TaMoRu2Co2 (Imm2)

TaMoRu2Co2 was derived from TaNbRu2Co2 (Imm2; itself made from NbCo2 by substitution) by replacing Nb by Mo.

Method
Structure relaxed by PBEsol in the program VASP. Also run on that structure: r2SCAN (VASP). Relaxed separately: the machine-learned potential PET-OMat-S.

Computing times, on virtual CPUs of a shared Intel Xeon server
Method | k-points | One run
PBEsol (VASP) | 10×10×10 | 3 min on 8 CPUs
r2SCAN (VASP) | 10×10×10 | 8.9 min on 8 CPUs
PET-OMat-S | n/a | under 1 s on 1 CPU
One run is the wall time to compute the 6-atom cell from scratch, at fixed geometry with those k-points, plus any analysis of its bands, orbitals and charges, which differs between methods.

A machine-learned potential finds that this structure, once disturbed, distorts and gains at least 137 meV per atom. The density of states is a broadened average over interpolated bands, and can be 20% or more from the value at the Fermi level itself. The spins were started parallel, and another order may lie lower.

Structure
Orthorhombic, Imm2 (No. 44), with a = 4.742 Å, b = 4.955 Å, c = 6.835 Å
Co 4c (0.251, 0, 0.624)
Mo 2b (1/2, 0, 0.258)
Ru 4d (0, 0.250, 0.375)
Ta 2a (0, 0, 0.994)

Properties
Method | Formation energy (eV/atom) | Spin moment per atom (μB) | Volume per atom (Å³) | Density of states at E_F (states/eV per atom)
PBEsol | −0.002 | 0.13 | 13.38 | 1.50
PET-OMat-S | 0.001 | n/a | 13.82 | n/a
r2SCAN | n/a | 0.63 | n/a | 0.97

It has no band gap in PBEsol, and the states at the Fermi level are mainly Co d and Ru d. In Quantum ESPRESSO, PBEsol converged to another spin state.

Stability
At 0 K, PET-OMat-S finds it unstable, with imaginary vibration at the zone centre (down to 87i cm⁻¹).